Monoclinic In4Ga2SbP5 from first principles

In4Ga2SbP5 was derived from In2GaN3 (P-4m2; itself made from InN by substitution) by replacing N by P, then replacing 16.7% of the P by Sb in an ordered pattern.

How was it computed?
The geometry is from r2SCAN (our DFT code, 500 eV cutoff) under symmetry constraints. Single-point runs followed with the hybrid HSE06 (our DFT code).

Computing times, on virtual CPUs of a shared AMD EPYC server
Method | k-points | One run
r2SCAN (our DFT code) | 4×4×4 | 2.7 min on 2 CPUs
r2SCAN (VASP) | 4×4×4 | not given
HSE06 (our DFT code) | 3×3×3 | 2.2 min on 6 CPUs
HISS+SOC (our DFT code) | 3×3×3 | 5.6 min on 16 CPUs
One run is the wall time to compute the 24-atom cell from scratch, at fixed geometry with those k-points, plus any analysis of its bands, orbitals and charges, which differs between methods. Semilocal runs correct the energies, forces and stresses of HSE06 (our DFT code) and HISS+SOC (our DFT code) for a coarse k-mesh, and a single run's time leaves them out.

Spin-orbit coupling is left out of the properties listed below, though the crystal holds Sb. The formation energy's elemental references include orthorhombic P. The HSE06 k-mesh is coarse, which can put its gap about 0.1 eV off.

Where are the atoms?
data_In4Ga2SbP5
_symmetry_space_group_name_H-M 'C2'
_symmetry_Int_Tables_number 5
_cell_length_a 8.264
_cell_length_b 35.32
_cell_length_c 5.851
_cell_angle_alpha 90
_cell_angle_beta 134.92
_cell_angle_gamma 90
loop_
_atom_site_label
_atom_site_fract_x
_atom_site_fract_y
_atom_site_fract_z
P1 0 0.3662 0
P2 0 0.868 0
Sb1 0 0.4562 0.5
P3 0 0.9562 0.5
P4 0 0.5439 0
P5 0 0.0462 0
P6 0 0.6308 0.5
P7 0 0.1291 0.5
Sb2 0 0.7062 0
P8 0 0.2057 0
P9 0 0.2945 0.5
P10 0 0.7962 0.5
Ga1 0.2503 0.3313 0.5087
Ga2 0.2327 0.1662 0.4697
In1 0.2378 0.2529 0.0049
In2 0.2618 0.4097 0.0292
In3 0.2321 0.0028 0.4935
In4 0.2593 0.0874 0.0085

What is known of its stability?
At 0 K, the machine-learned potential PET-OMAD-S finds no imaginary vibration at the zone centre. Its r2SCAN energy of mixing from In2GaP3 and In2GaSb3 in the P-4m2 structure is +32 meV/atom.

What does the calculation predict?
Band gap (eV): r2SCAN gives 0.75, HSE06 gives 1.09
Formation energy (eV/atom): r2SCAN gives −0.340
Volume per atom (Å³): r2SCAN gives 25.19
Harmonic-mean electron mass (m_e): r2SCAN gives 0.074, HSE06 gives 0.085

In r2SCAN the gap is direct in this ordered cell; the valence edge is mainly P p and Sb p; the conduction edge is mainly P s, In s and Ga s. Local-orbital LDA in the program CP2K disagrees on the band gap, giving 0.12 eV. PBEsol in our DFT code disagrees on the band gap, giving 0.33 eV.